Relaxed structures: Ta2PtNiCu2Al2

In Ta2PtNiCu2Al2, a fraction x of the Ni atoms was replaced by Co. Every composition used one cell of 16 atoms with 2 of these sites, and the atoms and the lattice relaxed.

Ta2PtNiCu2Al2 (P-4m2), relaxed in SG4 (VASP):
{"group": "P-4m2", "cell": {"a": 4.256, "c": 6.219}, "sites": [["Al", "2g", 0, 0.5, 0.2421], ["Cu", "1b", 0.5, 0.5, 0], ["Cu", "1d", 0, 0, 0.5], ["Ni", "1a", 0, 0, 0], ["Pt", "1c", 0.5, 0.5, 0.5], ["Ta", "2g", 0, 0.5, 0.7636]]}

Ta2PtNiCu2Al2 (P-4m2), relaxed in HSEsol (our DFT code):
{"group": "P-4m2", "cell": {"a": 4.247, "c": 6.18}, "sites": [["Al", "2g", 0, 0.5, 0.2415], ["Cu", "1b", 0.5, 0.5, 0], ["Cu", "1d", 0, 0, 0.5], ["Ni", "1a", 0, 0, 0], ["Pt", "1c", 0.5, 0.5, 0.5], ["Ta", "2g", 0, 0.5, 0.764]]}

Ta4Pt2CoNiCu4Al4 (I-42m), relaxed in PBEsol (our DFT code) (doubtful: the k-mesh, or the interpolation on it, may be too coarse):
{"group": "I-42m", "cell": {"a": 6.016, "c": 12.388}, "sites": [["Al", "8i", 0.2493, 0.2493, 0.3791], ["Co", "2a", 0, 0, 0], ["Cu", "4c", 0, 0.5, 0], ["Cu", "4e", 0, 0, 0.256], ["Ni", "2b", 0, 0, 0.5], ["Pt", "4d", 0, 0.5, 0.25], ["Ta", "8i", 0.2447, 0.2447, 0.1171]]}

Ta4Pt2CoNiCu4Al4 (I-42m), relaxed in SG4 (VASP) (doubtful: the k-mesh, or the interpolation on it, may be too coarse):
{"group": "I-42m", "cell": {"a": 6.024, "c": 12.373}, "sites": [["Al", "8i", 0.2494, 0.2494, 0.3789], ["Co", "2a", 0, 0, 0], ["Cu", "4c", 0, 0.5, 0], ["Cu", "4e", 0, 0, 0.2555], ["Ni", "2b", 0, 0, 0.5], ["Pt", "4d", 0, 0.5, 0.25], ["Ta", "8i", 0.245, 0.245, 0.1173]]}

Ta4Pt2CoNiCu4Al4 (I-42m), relaxed in HSE06 (our DFT code) (doubtful: the k-mesh, or the interpolation on it, may be too coarse):
{"group": "I-42m", "cell": {"a": 6.051, "c": 12.386}, "sites": [["Al", "8i", 0.2485, 0.2485, 0.3789], ["Co", "2a", 0, 0, 0], ["Cu", "4c", 0, 0.5, 0], ["Cu", "4e", 0, 0, 0.2571], ["Ni", "2b", 0, 0, 0.5], ["Pt", "4d", 0, 0.5, 0.25], ["Ta", "8i", 0.2439, 0.2439, 0.1165]]}

Ta4Pt2CoNiCu4Al4 (I-42m), relaxed in HSEsol (our DFT code) (doubtful: the k-mesh, or the interpolation on it, may be too coarse):
{"group": "I-42m", "cell": {"a": 6.005, "c": 12.306}, "sites": [["Al", "8i", 0.2483, 0.2483, 0.3789], ["Co", "2a", 0, 0, 0], ["Cu", "4c", 0, 0.5, 0], ["Cu", "4e", 0, 0, 0.257], ["Ni", "2b", 0, 0, 0.5], ["Pt", "4d", 0, 0.5, 0.25], ["Ta", "8i", 0.244, 0.244, 0.1164]]}

Ta2PtCoCu2Al2 (P-4m2), relaxed in r2SCAN (our DFT code):
{"group": "P-4m2", "cell": {"a": 4.26, "c": 6.208}, "sites": [["Al", "2g", 0, 0.5, 0.242], ["Co", "1a", 0, 0, 0], ["Cu", "1b", 0.5, 0.5, 0], ["Cu", "1d", 0, 0, 0.5], ["Pt", "1c", 0.5, 0.5, 0.5], ["Ta", "2g", 0, 0.5, 0.7672]]}

Ta2PtCoCu2Al2 (P-4m2), relaxed in PBEsol (our DFT code):
{"group": "P-4m2", "cell": {"a": 4.24, "c": 6.208}, "sites": [["Al", "2g", 0, 0.5, 0.2412], ["Co", "1a", 0, 0, 0], ["Cu", "1b", 0.5, 0.5, 0], ["Cu", "1d", 0, 0, 0.5], ["Pt", "1c", 0.5, 0.5, 0.5], ["Ta", "2g", 0, 0.5, 0.7668]]}

Ta2PtCoCu2Al2 (P-4m2), relaxed in SG4 (VASP):
{"group": "P-4m2", "cell": {"a": 4.245, "c": 6.202}, "sites": [["Al", "2g", 0, 0.5, 0.2414], ["Co", "1a", 0, 0, 0], ["Cu", "1b", 0.5, 0.5, 0], ["Cu", "1d", 0, 0, 0.5], ["Pt", "1c", 0.5, 0.5, 0.5], ["Ta", "2g", 0, 0.5, 0.7664]]}

Ta2PtCoCu2Al2 (P-4m2), relaxed in HSE06 (our DFT code):
{"group": "P-4m2", "cell": {"a": 4.265, "c": 6.197}, "sites": [["Al", "2g", 0, 0.5, 0.2416], ["Co", "1a", 0, 0, 0], ["Cu", "1b", 0.5, 0.5, 0], ["Cu", "1d", 0, 0, 0.5], ["Pt", "1c", 0.5, 0.5, 0.5], ["Ta", "2g", 0, 0.5, 0.7679]]}

Ta2PtCoCu2Al2 (P-4m2), relaxed in HSEsol (our DFT code):
{"group": "P-4m2", "cell": {"a": 4.234, "c": 6.154}, "sites": [["Al", "2g", 0, 0.5, 0.2417], ["Co", "1a", 0, 0, 0], ["Cu", "1b", 0.5, 0.5, 0], ["Cu", "1d", 0, 0, 0.5], ["Pt", "1c", 0.5, 0.5, 0.5], ["Ta", "2g", 0, 0.5, 0.7682]]}
